Crystal record: KInCu2O4 (Amm2)

KInCu2O4 was modelled from KYCu2O4 (Amm2; itself made from SrCuO2 by substitution) by replacing Y by In.

PBEsol: plane-wave DFT (VASP), gave the structure
SevenNet-0: machine-learned potential, relaxed for itself

Computing times, on virtual CPUs of a shared server
Method | k-points | One run
PBEsol (VASP) | 10×10×10 | 2.1 min on 6 CPUs
SevenNet-0 | n/a | under 1 s on 1 CPU
One run is the wall time to compute the 8-atom cell from scratch, at fixed geometry with those k-points, plus any analysis of its bands, orbitals and charges, which differs between methods.

A machine-learned potential finds that this structure, once disturbed, distorts and gains at least 141 meV per atom. The density of states is a broadened average over interpolated bands, and can be 20% or more from the value at the Fermi level itself.

Property | Method and value
Formation energy (eV/atom) | PBEsol gives −0.871, SevenNet-0 gives −0.847
Volume per atom (Å³) | PBEsol gives 12.87, SevenNet-0 gives 13.54
Density of states at E_F (states/eV per atom) | PBEsol gives 0.34

It has no band gap in PBEsol, and the states at the Fermi level are mainly Cu d and O p.

At 0 K, SevenNet-0 finds it unstable, with imaginary vibration at the zone centre (down to 231i cm⁻¹).

The crystal is orthorhombic (Amm2). Its primitive cell in extended XYZ format, in Å:
8
Lattice="0 -3.3686 0 3.8306 0 0 0 1.6843 7.9806" pbc="T T T"
O 1.915 -1.684 5.175
O 0 0 3.083
O 0 -1.684 6.899
O 1.915 0 0.824
K 1.915 -1.684 2.723
Cu 0 0 1.09
Cu 1.915 -1.684 6.998
In 0 0 5.13